Hexagonal LuHfN from first principles

This crystal was modelled from ScZrN (P-6m2) by replacing Zr by Hf, then replacing Sc by Lu.

We optimised the atoms and lattice with plane-wave r2SCAN in our DFT code, keeping the symmetry. For comparison we relaxed it with the hybrid HSE06 (our DFT code), PBEsol (our DFT code) and the machine-learned potential SevenNet-l3i5.

Computing times, on virtual CPUs of a shared AMD EPYC server
Method | k-points | One run
r2SCAN (our DFT code) | 15×15×4 | 75 s on 1 CPU
r2SCAN (VASP) | 15×15×4 | not given
PBEsol (our DFT code) | 15×15×4 | 50 s on 1 CPU
r2SCAN+SOC (our DFT code) | 15×15×4 | 91 s on 2 CPUs
rMS-RPBEl (VASP) | 15×15×4 | not given
HSE06 (our DFT code) | 12×12×3 | 45 s on 6 CPUs
SevenNet-l3i5 | n/a | under 1 s on 1 CPU
One run is the wall time to compute the 6-atom cell from scratch, at fixed geometry with those k-points, plus any analysis of its bands, orbitals and charges, which differs between methods.

HSE06 tends to make a metal's bands too wide and its moments too large, so a GGA is often nearer to measurement. The density of states is a broadened average over interpolated bands, and can be 20% or more from the value at the Fermi level itself.

Formation energy (eV/atom): r2SCAN gives −1.247, HSE06 gives −1.133, PBEsol gives −1.214, SevenNet-l3i5 gives −1.103
Volume per atom (Å³): r2SCAN gives 16.61, HSE06 gives 16.81, PBEsol gives 16.21, SevenNet-l3i5 gives 16.94
Bulk modulus (GPa): HSE06 gives 130, PBEsol gives 131, SevenNet-l3i5 gives 109
Density of states at E_F (states/eV per atom): r2SCAN gives 0.35, HSE06 gives 0.26, PBEsol gives 0.37
Shear modulus (GPa): HSE06 gives 89, PBEsol gives 84, SevenNet-l3i5 gives 29
Debye temperature from elasticity (K): HSE06 gives 349, PBEsol gives 337, SevenNet-l3i5 gives 203
Highest phonon at Γ (cm⁻¹): r2SCAN gives 544, HSE06 gives 558, PBEsol gives 557, SevenNet-l3i5 gives 418

It has no band gap in r2SCAN, and the states at the Fermi level are mainly Hf d and Lu d. It has none in HSE06 either.

At 0 K, r2SCAN finds no imaginary vibration at the zone centre.

The crystal is hexagonal (P-6m2). Its primitive cell in POSCAR format:
LuHfN
1.0
0 -2.8099 1.6223
0 2.8099 1.6223
-10.9301 0 0
N Lu Hf
2 2 2
Direct
0.6667 0.3333 0.1239
0.6667 0.3333 0.8761
0 0 0.244
0 0 0.756
0.3333 0.6667 0
0.3333 0.6667 0.5